Crystal record: W6PtAg (Pm-3)

This crystal was derived from Mo6PtAl (Pm-3; itself made from Mo3Al by substitution) by replacing Mo by W, then replacing Al by Ag.

How was it computed?
PBEsol: plane-wave DFT (Quantum ESPRESSO), gave the structure
PET-OMat-S: machine-learned potential, relaxed for itself

Computing times, on virtual CPUs of a shared server
Method | k-points | One run
PBEsol (Quantum ESPRESSO) | 7×7×7 | 2 min on 4 CPUs
LAK (VASP) | 7×7×7 | not given
PET-OMat-S | n/a | under 1 s on 1 CPU
One run is the wall time to compute the 8-atom cell from scratch, at fixed geometry with those k-points, plus any analysis of its bands, orbitals and charges, which differs between methods.

The density of states is a broadened average over interpolated bands, and can be 20% or more from the value at the Fermi level itself.

What does the calculation predict?
Property | Method and value
Formation energy (eV/atom) | PBEsol gives 0.251, PET-OMat-S gives 0.287
Volume per atom (Å³) | PBEsol gives 15.60, PET-OMat-S gives 16.17
Bulk modulus (GPa) | PET-OMat-S gives 258
Density of states at E_F (states/eV per atom) | PBEsol gives 0.85

It has no band gap in PBEsol, and the states at the Fermi level are mainly W d.

What is known of its stability?
At 0 K, PET-OMat-S finds a vibration that is very soft or unstable. In PBEsol it is unstable against its elements.

Where are the atoms?
{"space_group": "Pm-3 (No. 200)", "abc_angstrom": [4.997, 4.997, 4.997], "angles": [90, 90, 90], "sites": [["Ag", "1a", 0, 0, 0], ["W", "6g", 0, 0.2512, 0.5], ["Pt", "1b", 0.5, 0.5, 0.5]]}